Relaxed structures: LiCo6P4

In LiCo6P4, every Co atom was replaced by Fe, Ni, Ru or Ir. Each began in the structure of LiCo6P4, and the atoms and the lattice relaxed within its symmetry.

LiFe6P4 (P-6m2), spin-polarized, relaxed in LDA (VASP) (doubtful):
{"group": "P-6m2", "cell": {"a": 6.495, "c": 3.226}, "sites": [["Fe", "3j", 0.539, 0.078, 0], ["Fe", "3k", 0.1994, 0.3987, 0.5], ["Li", "1a", 0, 0, 0], ["P", "1c", "1/3", "2/3", 0], ["P", "3k", 0.3649, 0.1824, 0.5]]}

LiFe6P4 (P-6m2), spin-polarized, relaxed in r2SCAN (VASP) (doubtful):
{"group": "P-6m2", "cell": {"a": 6.824, "c": 3.18}, "sites": [["Fe", "3j", 0.5396, 0.0793, 0], ["Fe", "3k", 0.2001, 0.4002, 0.5], ["Li", "1a", 0, 0, 0], ["P", "1c", "1/3", "2/3", 0], ["P", "3k", 0.342, 0.171, 0.5]]}

LiNi6P4 (P-6m2), relaxed in LDA (VASP):
{"group": "P-6m2", "cell": {"a": 6.516, "c": 3.342}, "sites": [["Li", "1a", 0, 0, 0], ["Ni", "3j", 0.5369, 0.0738, 0], ["Ni", "3k", 0.1997, 0.3994, 0.5], ["P", "1c", "1/3", "2/3", 0], ["P", "3k", 0.3592, 0.1796, 0.5]]}

LiNi6P4 (P-6m2), relaxed in r2SCAN (VASP):
{"group": "P-6m2", "cell": {"a": 6.589, "c": 3.373}, "sites": [["Li", "1a", 0, 0, 0], ["Ni", "3j", 0.5372, 0.0744, 0], ["Ni", "3k", 0.1992, 0.3984, 0.5], ["P", "1c", "1/3", "2/3", 0], ["P", "3k", 0.3569, 0.1785, 0.5]]}

LiRu6P4 (P-6m2), relaxed in LDA (VASP):
{"group": "P-6m2", "cell": {"a": 6.972, "c": 3.422}, "sites": [["Li", "1a", 0, 0, 0], ["P", "1c", "1/3", "2/3", 0], ["P", "3k", 0.3665, 0.1833, 0.5], ["Ru", "3j", 0.5387, 0.0774, 0], ["Ru", "3k", 0.1953, 0.3906, 0.5]]}

LiRu6P4 (P-6m2), relaxed in r2SCAN (VASP):
{"group": "P-6m2", "cell": {"a": 7.041, "c": 3.453}, "sites": [["Li", "1a", 0, 0, 0], ["P", "1c", "1/3", "2/3", 0], ["P", "3k", 0.3646, 0.1823, 0.5], ["Ru", "3j", 0.5391, 0.0782, 0], ["Ru", "3k", 0.1956, 0.3912, 0.5]]}

LiIr6P4 (P-6m2), unstable to distortion according to a learned potential, relaxed in LDA (VASP):
{"group": "P-6m2", "cell": {"a": 6.946, "c": 3.624}, "sites": [["Ir", "3j", 0.534, 0.0681, 0], ["Ir", "3k", 0.195, 0.3899, 0.5], ["Li", "1a", 0, 0, 0], ["P", "1c", "1/3", "2/3", 0], ["P", "3k", 0.3666, 0.1833, 0.5]]}

LiIr6P4 (P-6m2), unstable to distortion according to a learned potential, relaxed in r2SCAN (VASP):
{"group": "P-6m2", "cell": {"a": 6.98, "c": 3.655}, "sites": [["Ir", "3j", 0.5336, 0.0671, 0], ["Ir", "3k", 0.1945, 0.389, 0.5], ["Li", "1a", 0, 0, 0], ["P", "1c", "1/3", "2/3", 0], ["P", "3k", 0.3639, 0.182, 0.5]]}

LiIr6P4 (P-6m2), held on the lattice of LiCo6P4, relaxed in PBE (Quantum ESPRESSO):
{"group": "P-6m2", "cell": {"a": 6.529, "c": 3.332}, "sites": [["Ir", "3j", 0.534, 0.068, 0], ["Ir", "3k", 0.1904, 0.3808, 0.5], ["Li", "1a", 0, 0, 0], ["P", "1c", "1/3", "2/3", 0], ["P", "3k", 0.3679, 0.184, 0.5]]}

LiIr6P4 (P-6m2), held on the lattice of LiCo6P4, relaxed in LDA (VASP):
{"group": "P-6m2", "cell": {"a": 6.42, "c": 3.272}, "sites": [["Ir", "3j", 0.534, 0.068, 0], ["Ir", "3k", 0.1902, 0.3803, 0.5], ["Li", "1a", 0, 0, 0], ["P", "1c", "1/3", "2/3", 0], ["P", "3k", 0.3682, 0.1841, 0.5]]}

LiIr6P4 (P-6m2), held on the lattice of LiCo6P4, relaxed in r2SCAN (VASP):
{"group": "P-6m2", "cell": {"a": 6.467, "c": 3.316}, "sites": [["Ir", "3j", 0.534, 0.0679, 0], ["Ir", "3k", 0.1909, 0.3818, 0.5], ["Li", "1a", 0, 0, 0], ["P", "1c", "1/3", "2/3", 0], ["P", "3k", 0.3667, 0.1834, 0.5]]}
